Relaxed structures: PbSiGe2

One point defect at a time was put into PbSiGe2: Si vacancy; Pb-on-Ge antisite (next to 3 Ge and 1 Si). The perfect cell has 36 atoms. Its lattice was held, and the atoms relaxed.

A neutral Si vacancy in PbSiGe2 (P3m1), 36-atom cell, relaxed in PBEsol:
{"group": "R3m", "cell": {"a": 12.511, "c": 20.762}, "sites": [["Ge", "3a", 0, 0, 0.0223], ["Ge", "3a", 0, 0, 0.3555], ["Ge", "3a", 0, 0, 0.7038], ["Ge", "9b", 0.2181, 0.109, 0.6558], ["Ge", "9b", 0.2206, 0.1103, 0.9812], ["Ge", "9b", 0.2221, 0.4442, 0.9851], ["Ge", "18c", 0.0018, 0.3347, 0.6889], ["Pb", "9b", 0.1822, 0.0911, 0.8466], ["Pb", "9b", 0.2213, 0.4425, 0.8532], ["Pb", "9b", 0.2213, 0.1107, 0.5235], ["Si", "3a", 0, 0, 0.1384], ["Si", "3a", 0, 0, 0.4719], ["Si", "18c", 0.0081, 0.3373, 0.4722]]}

A neutral Pb-on-Ge antisite (next to 3 Ge and 1 Si) in PbSiGe2 (P3m1), 36-atom cell, relaxed in PBEsol:
{"group": "R3m", "cell": {"a": 12.511, "c": 20.762}, "sites": [["Ge", "3a", 0, 0, 0.0217], ["Ge", "3a", 0, 0, 0.3562], ["Ge", "9b", 0.2145, 0.4291, 0.3152], ["Ge", "9b", 0.2214, 0.4427, 0.653], ["Ge", "9b", 0.2221, 0.4442, 0.9856], ["Ge", "18c", 0.0024, 0.3342, 0.022], ["Pb", "3a", 0, 0, 0.6889], ["Pb", "9b", 0.2204, 0.4408, 0.5228], ["Pb", "9b", 0.2208, 0.4417, 0.1851], ["Pb", "9b", 0.2219, 0.111, 0.1875], ["Si", "3a", 0, 0, 0.1381], ["Si", "3a", 0, 0, 0.473], ["Si", "3a", 0, 0, 0.8154], ["Si", "18c", 0.0006, 0.3323, 0.8045]]}
